Relaxed structures: C3H3BrN2O3

In C3H3BrN2O3, every Br atom was replaced by F, Cl or I. Each began in the structure of C3H3BrN2O3, and the atoms and the lattice relaxed within its symmetry.

C3H3BrN2O3 (P21/m), relaxed in r2SCAN+D3(BJ) (our DFT code):
{"group": "P2_1/m", "cell": {"a": 6.8, "b": 6.207, "c": 6.978, "beta": 106.83}, "sites": [["Br", "2e", 0.3458, 0.75, 0.4811], ["C", "2e", 0.0444, 0.25, 0.2123], ["C", "2e", 0.2651, 0.75, 0.04], ["C", "2e", 0.4007, 0.75, 0.2376], ["H", "2e", 0.206, 0.25, 0.2208], ["H", "4f", 0.0045, 0.1058, 0.2818], ["N", "2e", 0.365, 0.75, 0.9054], ["N", "2e", 0.4095, 0.25, 0.7777], ["O", "2e", 0.0642, 0.75, 0.9996], ["O", "2e", 0.2381, 0.25, 0.6615], ["O", "2e", 0.4286, 0.25, 0.9909]]}

C3H3BrN2O3 (P21/m), relaxed in LDA (VASP):
{"group": "P2_1/m", "cell": {"a": 6.587, "b": 5.916, "c": 6.759, "beta": 106.49}, "sites": [["Br", "2e", 0.3479, 0.75, 0.4986], ["C", "2e", 0.0536, 0.25, 0.215], ["C", "2e", 0.2603, 0.75, 0.0438], ["C", "2e", 0.4013, 0.75, 0.2457], ["H", "2e", 0.2236, 0.25, 0.228], ["H", "4f", 0.0104, 0.097, 0.2879], ["N", "2e", 0.3629, 0.75, 0.9039], ["N", "2e", 0.4036, 0.25, 0.7723], ["O", "2e", 0.0536, 0.75, 0.0016], ["O", "2e", 0.2258, 0.25, 0.6547], ["O", "2e", 0.4264, 0.25, 0.9951]]}

C3H3BrN2O3 (P21/m), relaxed in SCAN+rVV10 (VASP):
{"group": "P2_1/m", "cell": {"a": 6.732, "b": 6.056, "c": 6.917, "beta": 106.68}, "sites": [["Br", "2e", 0.3467, 0.75, 0.4835], ["C", "2e", 0.0453, 0.25, 0.2148], ["C", "2e", 0.267, 0.75, 0.0396], ["C", "2e", 0.4032, 0.75, 0.2384], ["H", "2e", 0.2086, 0.25, 0.223], ["H", "4f", 0.0043, 0.1018, 0.2844], ["N", "2e", 0.3664, 0.75, 0.9024], ["N", "2e", 0.4051, 0.25, 0.777], ["O", "2e", 0.0642, 0.75, 0.9991], ["O", "2e", 0.2307, 0.25, 0.6584], ["O", "2e", 0.4231, 0.25, 0.9921]]}

C3H3FN2O3 (P21/m), relaxed in rVV10 (our DFT code):
{"group": "P2_1/m", "cell": {"a": 6.496, "b": 5.967, "c": 6.591, "beta": 96.89}, "sites": [["C", "2e", 0.0272, 0.75, 0.7937], ["C", "2e", 0.3046, 0.75, 0.061], ["C", "2e", 0.3996, 0.75, 0.2671], ["F", "2e", 0.3113, 0.75, 0.4385], ["H", "2e", 0.1414, 0.25, 0.2149], ["H", "4f", 0.0819, 0.5986, 0.7226], ["N", "2e", 0.3963, 0.25, 0.7279], ["N", "2e", 0.4448, 0.75, 0.9315], ["O", "2e", 0.1003, 0.75, 0.013], ["O", "2e", 0.2469, 0.25, 0.5938], ["O", "2e", 0.3609, 0.25, 0.9505]]}

C3H3ClN2O3 (P21/m), relaxed in r2SCAN+D3(BJ) (our DFT code):
{"group": "P2_1/m", "cell": {"a": 6.68, "b": 6.083, "c": 6.904, "beta": 106.13}, "sites": [["C", "2e", 0.0353, 0.25, 0.2131], ["C", "2e", 0.2744, 0.75, 0.0437], ["C", "2e", 0.4081, 0.75, 0.2435], ["Cl", "2e", 0.3527, 0.75, 0.4661], ["H", "2e", 0.2, 0.25, 0.2233], ["H", "4f", 0.0073, 0.6029, 0.7178], ["N", "2e", 0.3801, 0.75, 0.9099], ["N", "2e", 0.3975, 0.25, 0.7698], ["O", "2e", 0.0704, 0.75, 0.001], ["O", "2e", 0.2258, 0.25, 0.6501], ["O", "2e", 0.4117, 0.25, 0.9827]]}

C3H3IN2O3 (P21/m), relaxed in LDA (VASP):
{"group": "P2_1/m", "cell": {"a": 6.737, "b": 6.171, "c": 6.979, "beta": 107.07}, "sites": [["C", "2e", 0.0646, 0.25, 0.2039], ["C", "2e", 0.2499, 0.75, 0.0432], ["C", "2e", 0.3903, 0.75, 0.2392], ["H", "2e", 0.23, 0.25, 0.212], ["H", "4f", 0.0263, 0.1034, 0.2771], ["I", "2e", 0.3338, 0.75, 0.5127], ["N", "2e", 0.3468, 0.75, 0.9057], ["N", "2e", 0.4199, 0.25, 0.7798], ["O", "2e", 0.0475, 0.75, 0.0048], ["O", "2e", 0.244, 0.25, 0.668], ["O", "2e", 0.4459, 0.25, 0.9989]]}

C3H3IN2O3 (P21/m), relaxed in SCAN+rVV10 (VASP):
{"group": "P2_1/m", "cell": {"a": 6.889, "b": 6.326, "c": 7.11, "beta": 107.16}, "sites": [["C", "2e", 0.0578, 0.25, 0.2036], ["C", "2e", 0.2539, 0.75, 0.0398], ["C", "2e", 0.3905, 0.75, 0.2333], ["H", "2e", 0.2165, 0.25, 0.2078], ["H", "4f", 0.0205, 0.1082, 0.2733], ["I", "2e", 0.3339, 0.75, 0.5014], ["N", "2e", 0.3467, 0.75, 0.9035], ["N", "2e", 0.4235, 0.25, 0.7853], ["O", "2e", 0.0555, 0.75, 0.0035], ["O", "2e", 0.2505, 0.25, 0.6734], ["O", "2e", 0.4462, 0.25, 0.998]]}
